Relaxed structures: Co3PtSi4

Shear strain was applied to Co3PtSi4 between [11-20] and [0001]. The strain is the decrease of the right angle between them, in hundredths of a radian. Indices refer to the conventional cell of the ordered crystal (R3). On the cubic axes of the simpler crystal in which Co and Pt aren't told apart, [0001] is of the type <111> and [11-20] is of the type <110>. Only the atoms relaxed in the strained cells.

Co3PtSi4 (R3), +1.12% shear strain between [11-20] and [0001], relaxed in PBEsol (GPAW):
8
Lattice="3.1964 2.6525 1.8369 0.0147 2.6346 -3.6739 -3.1669 2.6168 1.8369" pbc="T T T"
Co -0.618 3.049 -1.472
Si 0.945 4.791 -1.296
Si -1.56 4.783 -0.152
Si 0.013 1.349 -0.001
Pt 0.036 6.752 0
Co 1.612 3.056 0.184
Co -0.942 3.044 1.289
Si 0.691 4.792 1.448

Co3PtSi4 (R3), +2.25% shear strain between [11-20] and [0001], relaxed in PBEsol (GPAW):
8
Lattice="3.2113 2.6705 1.8369 0.0296 2.6346 -3.6739 -3.152 2.5988 1.8369" pbc="T T T"
Co -0.599 3.048 -1.47
Si 0.969 4.794 -1.294
Si -1.535 4.778 -0.154
Si 0.025 1.349 -0.002
Pt 0.073 6.752 -0.001
Co 1.63 3.063 0.182
Co -0.926 3.038 1.29
Si 0.72 4.795 1.449

Co3PtSi4 (R3), +3.38% shear strain between [11-20] and [0001], relaxed in PBEsol (GPAW):
8
Lattice="3.2262 2.6884 1.8369 0.0445 2.6346 -3.6739 -3.1372 2.5808 1.8369" pbc="T T T"
Co -0.58 3.048 -1.468
Si 0.993 4.796 -1.292
Si -1.51 4.772 -0.157
Si 0.037 1.349 -0.003
Pt 0.109 6.752 0
Co 1.647 3.069 0.179
Co -0.91 3.032 1.29
Si 0.748 4.798 1.451
